Relaxed structures: PbCd5S3Se3

Shear strain was applied to PbCd5S3Se3 between [100] and [010]. The strain is the decrease of the right angle between them, in hundredths of a radian. Indices refer to the conventional cell of the ordered crystal (Cm). Only the atoms relaxed in the strained cells.

PbCd5S3Se3 (Cm), +0.75% shear strain between [100] and [010], relaxed in PBEsol (Quantum ESPRESSO):
12
Lattice="-0.016 -4.2794 0 7.7141 2.1686 0 -2.0618 -0.0077 10.0777" pbc="T T T"
Se 3.688 0.009 0.95
S 0.16 -2.119 1.788
Cd 1.385 0.015 2.302
Cd 5.62 0.026 2.901
S 5.398 -2.113 4.29
Se 1.795 0.015 4.884
Cd 3.161 -2.13 5.455
Cd -0.529 0.002 6.131
Se -0.638 -2.137 7.697
S 3.445 -2.149 7.946
Pb 4.622 -0.007 9.199
Cd 1.373 -2.139 9.428

PbCd5S3Se3 (Cm), +1.5% shear strain between [100] and [010], relaxed in PBEsol (Quantum ESPRESSO):
12
Lattice="-0.0321 -4.2794 0 7.7222 2.1975 0 -2.0618 -0.0155 10.0777" pbc="T T T"
Se 3.688 0.016 0.95
S 0.15 -2.09 1.786
Cd 1.385 0.04 2.301
Cd 5.619 0.057 2.901
S 5.39 -2.081 4.29
Se 1.795 0.031 4.883
Cd 3.153 -2.118 5.456
Cd -0.528 0.009 6.131
Se -0.645 -2.13 7.697
S 3.436 -2.177 7.947
Pb 4.623 -0.031 9.198
Cd 1.365 -2.141 9.428

PbCd5S3Se3 (Cm), +2.25% shear strain between [100] and [010], relaxed in PBEsol (Quantum ESPRESSO):
12
Lattice="-0.0481 -4.2794 0 7.7302 2.2264 0 -2.0618 -0.0232 10.0777" pbc="T T T"
Se 3.687 0.024 0.95
S 0.139 -2.064 1.783
Cd 1.383 0.062 2.3
Cd 5.618 0.087 2.901
S 5.382 -2.05 4.291
Se 1.796 0.046 4.881
Cd 3.145 -2.106 5.458
Cd -0.527 0.015 6.13
Se -0.652 -2.125 7.697
S 3.428 -2.201 7.948
Pb 4.628 -0.051 9.198
Cd 1.358 -2.143 9.429
